ScCu4P2 (R-3m)

The starting structure is a calculated one from the Alexandria database (agm002349729).

Our DFT code relaxed the cell in r2SCAN, with our DFT code's soft PAW datasets, plane waves to 500 eV, Gaussian smearing of 0.1 eV. A copy was also relaxed with PBEsol (our DFT code) and the machine-learned potential MACE-MPA-0.

Computing times, on virtual CPUs of a shared AMD EPYC server
Method | k-points | One run
r2SCAN (our DFT code) | 10×10×10 | 64 s on 1 CPU
r2SCAN (VASP) | 10×10×10 | not given
PBEsol (our DFT code) | 10×10×10 | 40 s on 1 CPU
MGGAC (VASP) | 10×10×10 | not given
r2SCAN+rVV10 (our DFT code) | 10×10×10 | 37 s on 1 CPU
HSE06 (our DFT code) | 10×10×10 | 41 s on 12 CPUs
HSEsol (our DFT code) | 10×10×10 | 39 s on 12 CPUs
MACE-MPA-0 | n/a | under 1 s on 1 CPU
One run is the wall time to compute the 7-atom cell from scratch, at fixed geometry with those k-points, plus any analysis of its bands, orbitals and charges, which differs between methods.

The formation energy's elemental references include orthorhombic P. The density of states is a broadened average over interpolated bands, and can be 20% or more from the value at the Fermi level itself.

The crystal is trigonal (R-3m). Its primitive cell in POSCAR format:
ScCu4P2
1.0
-3.922 0 0
1.961 -3.3966 0
1.961 1.1322 7.0365
P Sc Cu
2 1 4
Direct
0.5173 0.2586 0.7759
0.4827 0.7414 0.2241
0 0 0
0.2948 0.1474 0.4422
0.7052 0.8526 0.5578
0.8575 0.4288 0.2863
0.1425 0.5712 0.7137

Formation energy (eV/atom): r2SCAN gives −0.495, PBEsol gives −0.492, MACE-MPA-0 gives −0.416
Volume per atom (Å³): r2SCAN gives 13.39, PBEsol gives 13.08, MACE-MPA-0 gives 13.85
Bulk modulus (GPa): PBEsol gives 140, MACE-MPA-0 gives 114
Density of states at E_F (states/eV per atom): r2SCAN gives 0.17, PBEsol gives 0.19
Shear modulus (GPa): PBEsol gives 49, MACE-MPA-0 gives 23
Debye temperature from elasticity (K): PBEsol gives 389, MACE-MPA-0 gives 271
Highest phonon at Γ (cm⁻¹): PBEsol gives 321, MACE-MPA-0 gives 278

It has no band gap in r2SCAN. It has none in HSE06 or HSEsol either.

At 0 K, PBEsol finds no imaginary vibration at the zone centre, though MACE-MPA-0 finds it unstable, with imaginary vibration in a supercell of 28 atoms (down to 49i cm⁻¹).